Relaxed structures: Cs2AlF5

In Cs2AlF5, every F atom was replaced by H, Cl or Br. Each began in the structure of Cs2AlF5, and the atoms and the lattice relaxed within its symmetry.

Cs2AlF5 (P4/mmm), relaxed in PBEsol+D3(BJ) (GPAW):
{"group": "P4/mmm", "cell": {"a": 6.397, "c": 3.827}, "sites": [["Al", "1a", 0, 0, 0], ["Cs", "2e", 0, 0.5, 0.5], ["F", "1b", 0, 0, 0.5], ["F", "4j", 0.1994, 0.1994, 0]]}

Cs2AlF5 (P4/mmm), relaxed in SCAN (VASP):
{"group": "P4/mmm", "cell": {"a": 6.563, "c": 3.819}, "sites": [["Al", "1a", 0, 0, 0], ["Cs", "2e", 0, 0.5, 0.5], ["F", "1b", 0, 0, 0.5], ["F", "4j", 0.1927, 0.1927, 0]]}

Cs2AlH5 (P4/mmm), relaxed in SCAN (VASP):
{"group": "P4/mmm", "cell": {"a": 6.398, "c": 3.86}, "sites": [["Al", "1a", 0, 0, 0], ["Cs", "2e", 0, 0.5, 0.5], ["H", "1b", 0, 0, 0.5], ["H", "4j", 0.1906, 0.1906, 0]]}

Cs2AlH5 (P4/mmm), relaxed in PBEsol+D3(BJ) (SIESTA):
{"group": "P4/mmm", "cell": {"a": 6.116, "c": 3.826}, "sites": [["Al", "1a", 0, 0, 0], ["Cs", "2e", 0, 0.5, 0.5], ["H", "1b", 0, 0, 0.5], ["H", "4j", 0.2017, 0.2017, 0]]}

Cs2AlCl5 (P4/mmm), unstable to distortion according to a learned potential, relaxed in PBEsol (our DFT code):
{"group": "P4/mmm", "cell": {"a": 7.27, "c": 4.885}, "sites": [["Al", "1a", 0, 0, 0], ["Cl", "1b", 0, 0, 0.5], ["Cl", "4j", 0.223, 0.223, 0], ["Cs", "2e", 0, 0.5, 0.5]]}

Cs2AlCl5 (P4/mmm), unstable to distortion according to a learned potential, relaxed in r2SCAN (our DFT code):
{"group": "P4/mmm", "cell": {"a": 7.372, "c": 4.942}, "sites": [["Al", "1a", 0, 0, 0], ["Cl", "1b", 0, 0, 0.5], ["Cl", "4j", 0.2203, 0.2203, 0], ["Cs", "2e", 0, 0.5, 0.5]]}

Cs2AlCl5 (P4/mmm), unstable to distortion according to a learned potential, relaxed in SCAN (VASP):
{"group": "P4/mmm", "cell": {"a": 7.318, "c": 4.928}, "sites": [["Al", "1a", 0, 0, 0], ["Cl", "1b", 0, 0, 0.5], ["Cl", "4j", 0.2213, 0.2213, 0], ["Cs", "2e", 0, 0.5, 0.5]]}

Cs2AlCl5 (P4/mmm), unstable to distortion according to a learned potential, relaxed in PBEsol+D3(BJ) (SIESTA):
{"group": "P4/mmm", "cell": {"a": 6.98, "c": 4.865}, "sites": [["Al", "1a", 0, 0, 0], ["Cl", "1b", 0, 0, 0.5], ["Cl", "4j", 0.2338, 0.2338, 0], ["Cs", "2e", 0, 0.5, 0.5]]}

Cs2AlBr5 (P4/mmm), unstable to distortion according to a learned potential, relaxed in PBEsol (our DFT code):
{"group": "P4/mmm", "cell": {"a": 7.54, "c": 5.221}, "sites": [["Al", "1a", 0, 0, 0], ["Br", "1b", 0, 0, 0.5], ["Br", "4j", 0.2315, 0.2315, 0], ["Cs", "2e", 0, 0.5, 0.5]]}

Cs2AlBr5 (P4/mmm), unstable to distortion according to a learned potential, relaxed in r2SCAN (our DFT code):
{"group": "P4/mmm", "cell": {"a": 7.664, "c": 5.291}, "sites": [["Al", "1a", 0, 0, 0], ["Br", "1b", 0, 0, 0.5], ["Br", "4j", 0.2284, 0.2284, 0], ["Cs", "2e", 0, 0.5, 0.5]]}

Cs2AlBr5 (P4/mmm), unstable to distortion according to a learned potential, relaxed in PBEsol+D3(BJ) (GPAW):
{"group": "P4/mmm", "cell": {"a": 7.308, "c": 5.169}, "sites": [["Al", "1a", 0, 0, 0], ["Br", "1b", 0, 0, 0.5], ["Br", "4j", 0.2385, 0.2385, 0], ["Cs", "2e", 0, 0.5, 0.5]]}

Cs2AlBr5 (P4/mmm), unstable to distortion according to a learned potential, relaxed in SCAN (VASP):
{"group": "P4/mmm", "cell": {"a": 7.617, "c": 5.275}, "sites": [["Al", "1a", 0, 0, 0], ["Br", "1b", 0, 0, 0.5], ["Br", "4j", 0.2293, 0.2293, 0], ["Cs", "2e", 0, 0.5, 0.5]]}
